Relaxed structures: MgH2MoO5

One point defect at a time was put into MgH2MoO5: O vacancy (site 2 of 5); O vacancy (site 3 of 5); Mg vacancy. The perfect cell has 36 atoms. Its lattice was held, and the atoms relaxed.

MgH2MoO5 (P-1), relaxed in PBEsol (VASP):
{"group": "P-1", "cell": {"a": 5.652, "b": 5.777, "c": 6.895, "alpha": 100.27, "beta": 95.36, "gamma": 105.95}, "sites": [["H", "2i", 0.0809, 0.6022, 0.1872], ["H", "2i", 0.123, 0.6518, 0.8084], ["Mg", "2i", 0.3577, 0.2932, 0.8062], ["Mo", "2i", 0.2499, 0.1187, 0.2501], ["O", "2i", 0.0815, 0.9664, 0.7994], ["O", "2i", 0.09, 0.4712, 0.7861], ["O", "2i", 0.3447, 0.2296, 0.5046], ["O", "2i", 0.3507, 0.8569, 0.1767], ["O", "2i", 0.384, 0.3583, 0.1238]]}

A neutral O vacancy (site 2 of 5) in MgH2MoO5 (P-1), 36-atom cell, relaxed in PBEsol (VASP):
35
Lattice="4.0504 5.5651 0.0084 2.2325 -4.0699 -6.7205 -5.0215 1.4666 -6.6965" pbc="T T T"
O -1.256 -0.754 -12.559
Mg -0.396 1.063 -12.074
O 0.63 2.848 -12.012
Mo -1.712 -2.287 -11.728
O -0.782 1.01 -10.108
O -1.512 -2.022 -10.031
Mo -0.474 1.211 -8.406
O 1.263 1.567 -8.195
H 1.238 -1.585 -8.059
O 0.519 4.4 -8.104
H 1.941 -0.124 -8.046
O 4.221 2.588 -8.013
Mg 2.303 3.381 -8.012
O 2.092 -1.096 -7.897
H -0.34 3.943 -7.902
H 0.423 5.362 -7.906
O -1.46 2.567 -7.837
O -0.903 -0.324 -7.586
H 1.472 -1.201 -6.005
O 2.265 3.253 -5.919
O -2.901 0.425 -5.46
O 0.063 1.249 -5.495
Mg -1.007 -0.472 -5.424
H -0.702 3.17 -5.362
H 0.812 -2.467 -5.341
O 0.807 -1.476 -5.326
H 0.013 4.592 -5.305
O -0.86 4.13 -5.2
Mo 1.632 1.878 -4.963
O 2.899 4.959 -3.374
O 1.892 1.948 -3.245
Mo 3.013 5.272 -1.669
O 0.646 0.117 -1.259
Mg 1.679 1.94 -1.249
O 2.459 3.819 -0.758

A neutral O vacancy (site 3 of 5) in MgH2MoO5 (P-1), 36-atom cell, relaxed in PBEsol (VASP):
35
Lattice="4.0504 5.5651 0.0084 2.2325 -4.0699 -6.7205 -5.0215 1.4666 -6.6965" pbc="T T T"
O -1.253 -0.783 -12.514
Mg -0.402 1.059 -12.072
O 0.61 2.87 -11.82
Mo -1.719 -2.304 -11.71
O -0.73 0.943 -10.063
Mo -0.471 1.21 -8.373
O 0.531 4.431 -8.219
H 1.258 -1.583 -8.063
O 2.131 -1.118 -8.141
O 1.256 1.607 -8.138
O 4.142 2.569 -8.141
H 0.405 5.404 -8.095
H 1.985 -0.148 -8.025
Mg 2.29 3.398 -8.039
H -0.33 3.979 -8.013
O -1.476 2.571 -7.855
O -0.929 -0.325 -7.547
O 2.144 3.271 -5.915
H 1.637 -1.035 -5.524
O 2.745 0.44 -5.531
O 0.763 -1.473 -5.371
Mg -1.023 -0.474 -5.428
O -0.001 1.345 -5.388
H -0.742 3.149 -5.404
H 0.906 -2.451 -5.321
O -2.886 0.387 -5.203
O -0.864 4.106 -5.198
H 0.017 4.563 -5.24
Mo 1.698 1.767 -5.032
O 2.855 4.846 -3.417
O 1.884 2.014 -3.323
Mo 2.98 5.257 -1.741
O 0.614 0.142 -1.413
Mg 1.668 1.942 -1.267
O 2.535 3.802 -0.778

A neutral Mg vacancy in MgH2MoO5 (P-1), 36-atom cell, relaxed in PBEsol (VASP):
35
Lattice="4.0504 5.5651 0.0084 2.2325 -4.0699 -6.7205 -5.0215 1.4666 -6.6965" pbc="T T T"
O 0.74 3.144 -12.111
Mo -1.632 -2.369 -11.719
O -1.399 -2.139 -10.015
O 0.046 0.875 -9.956
Mo -0.216 1.211 -8.317
O -1.401 2.538 -8.229
H -0.215 4.007 -8.228
O 0.66 4.469 -8.21
H -3.549 -0.134 -8.06
Mg 2.455 3.481 -7.979
O 2.286 -1.102 -7.862
O 4.291 2.56 -7.779
H 1.435 -1.593 -7.716
O 1.34 1.803 -7.612
O -0.808 -0.281 -7.478
H 2.38 -0.435 -7.132
H -1.782 4.437 -6.283
O -3.129 3.181 -5.995
O 2.332 3.361 -5.84
O 2.522 0.456 -5.577
H -0.882 2.447 -5.556
O -1.837 3.674 -5.591
O -0.303 1.598 -5.45
O 1.015 5.815 -5.489
Mg -1.074 -0.372 -5.371
H 0.865 -2.312 -5.215
Mo 1.592 1.879 -5.241
O 0.718 -1.344 -5.061
H 1.593 -0.88 -5.116
O 1.671 2.068 -3.519
O 2.799 5.207 -3.348
Mo 3.081 5.31 -1.639
Mg 1.792 1.932 -1.511
O 0.747 0.155 -1.38
O 2.754 3.691 -0.937
